Relaxed structures: MnOF

Sheets with different numbers of (100) layers were taken from layered MnOF, stacked as in the bulk. Indices refer to the conventional cell of the ordered crystal (Pnma). Each sheet stands free in vacuum, and its atoms and in-plane lattice relaxed.

MnOF (Pnma), spin-polarized, relaxed in rev-vdW-DF2 (VASP):
{"group": "Pnma", "cell": {"a": 11.328, "b": 3.718, "c": 3.237}, "sites": [["F", "4c", 0.1884, 0.25, 0.3544], ["Mn", "4c", 0.0852, 0.25, 0.8138], ["O", "4c", 0.0446, 0.75, 0.785]]}

A sheet of MnOF (Pnma), 1 layer, spin-polarized, relaxed in rev-vdW-DF2 (VASP):
6
Lattice="3.7354 0 0 0 3.1785 0 0 0 17.2687" pbc="T T F"
F 2.802 2.073 6.484
Mn 2.802 0.613 7.676
O 0.934 0.691 8.12
O 2.802 2.487 9.148
Mn 0.934 2.565 9.592
F 0.934 1.105 10.785

A sheet of MnOF (Pnma), 2 layers, spin-polarized, relaxed in rev-vdW-DF2 (VASP):
12
Lattice="3.7283 0 0 0 3.2008 0 0 0 22.9326" pbc="T T F"
F 2.796 2.083 6.451
Mn 2.796 0.616 7.636
O 0.932 0.687 8.078
O 2.796 2.5 9.099
Mn 0.932 2.595 9.558
F 0.932 1.12 10.741
F 2.796 2.721 12.191
Mn 2.796 0.995 13.374
O 0.932 0.9 13.833
O 2.796 2.287 14.854
Mn 0.932 2.216 15.297
F 0.932 0.483 16.482
